Relaxed structures: SnSi4C5

One point defect at a time was put into SnSi4C5: C vacancy (site 4 of 5); Sn vacancy. The perfect cell has 40 atoms. Its lattice was held, and the atoms relaxed.

A neutral C vacancy (site 4 of 5) in SnSi4C5 (R3m), 40-atom cell, relaxed in PBE (VASP):
{"group": "R3m", "cell": {"a": 6.387, "c": 39.431}, "sites": [["C", "3a", 0, 0, 0.1024], ["C", "3a", 0, 0, 0.3739], ["C", "3a", 0, 0, 0.5007], ["C", "3a", 0, 0, 0.8974], ["C", "9b", 0.0003, 0.5002, 0.5002], ["C", "9b", 0.0003, 0.5002, 0.1029], ["C", "9b", 0.002, 0.501, 0.8975], ["C", "9b", 0.004, 0.502, 0.6283], ["C", "9b", 0.009, 0.5045, 0.3734], ["Si", "3a", 0, 0, 0.1507], ["Si", "3a", 0, 0, 0.4207], ["Si", "3a", 0, 0, 0.5488], ["Si", "3a", 0, 0, 0.9457], ["Si", "9b", 0.0003, 0.5002, 0.5481], ["Si", "9b", 0.0025, 0.5013, 0.4202], ["Si", "9b", 0.0224, 0.5112, 0.9455], ["Si", "9b", 0.1667, 0.3334, 0.4843], ["Sn", "3a", 0, 0, 0.6779], ["Sn", "9b", 0.0017, 0.5008, 0.6845]]}

A neutral Sn vacancy in SnSi4C5 (R3m), 40-atom cell, spin-polarized, relaxed in PBE (VASP):
{"group": "R3m", "cell": {"a": 6.387, "c": 39.431}, "sites": [["C", "3a", 0, 0, 0.1027], ["C", "3a", 0, 0, 0.3739], ["C", "3a", 0, 0, 0.5005], ["C", "3a", 0, 0, 0.6228], ["C", "3a", 0, 0, 0.8972], ["C", "9b", 0, 0.5, 0.5003], ["C", "9b", 0.0004, 0.5002, 0.1032], ["C", "9b", 0.0012, 0.5006, 0.897], ["C", "9b", 0.0158, 0.5079, 0.3735], ["C", "9b", 0.1667, 0.3335, 0.9607], ["Si", "3a", 0, 0, 0.1513], ["Si", "3a", 0, 0, 0.4209], ["Si", "3a", 0, 0, 0.5488], ["Si", "3a", 0, 0, 0.9457], ["Si", "9b", 0.0005, 0.5002, 0.1514], ["Si", "9b", 0.0005, 0.5003, 0.9458], ["Si", "9b", 0.004, 0.502, 0.4207], ["Si", "9b", 0.1668, 0.3336, 0.8818], ["Sn", "9b", 0.1673, 0.3347, 0.0165]]}
